Mg3HgS2Se2 (Pmm2)

This crystal was modelled from Cd3HgS2Se2 (Pmm2; itself made from CdS by substitution) by replacing Cd by Mg.

Structure relaxed by PBE in the program VASP. Also run on that structure: the hybrid HSE06@PBE (GPAW) and r2SCAN (VASP). Relaxed separately: the machine-learned potential PET-OMat-S.

Computing times, on virtual CPUs of a shared server
Method | k-points | One run
PBE (VASP) | 6×3×4 | not given
r2SCAN (VASP) | 6×3×4 | not given
HSE06@PBE (GPAW) | 3×2×2 | 94 s on 2 CPUs
PET-OMat-S | n/a | under 1 s on 1 CPU
One run is the wall time to compute the 8-atom cell from scratch, at fixed geometry with those k-points, plus any analysis of its bands, orbitals and charges, which differs between methods.

Spin-orbit coupling is left out of the properties listed below, though the crystal holds Hg. The formation energy's elemental references include the S8 molecule.

Property | Method and value
Band gap (eV) | PBE gives 1.31, HSE06@PBE gives 2.16, r2SCAN gives 1.72
Formation energy (eV/atom) | PBE gives −1.029, PET-OMat-S gives −1.029
Volume per atom (Å³) | PBE gives 25.81, PET-OMat-S gives 25.86
Bulk modulus (GPa) | PET-OMat-S gives 48
Harmonic-mean electron mass (m_e) | PBE gives 0.196

In PBE the gap is nearly direct; the valence edge is mainly Se p. Local-orbital PBE in the program CP2K has no result, as it failed a test of convergence.

At 0 K, PET-OMat-S finds no imaginary vibration in a supercell of 32 atoms.

The crystal is orthorhombic (Pmm2). Its primitive cell in extended XYZ format, in Å:
8
Lattice="-4.1899 0 0 0 8.3674 0 0 0 -5.8892" pbc="T T T"
S 0 2.182 -4.36
S 0 6.186 -4.36
Se -2.095 0 -1.593
Se -2.095 4.184 -1.445
Mg -2.095 2.143 -3.028
Mg 0 4.184 -5.826
Mg -2.095 6.225 -3.028
Hg 0 0 -5.806

Mg has 2 S at 2.48 and 2 Se at 2.58 Å; Hg has 2 S at 2.62 and 2 Se at 2.68 Å.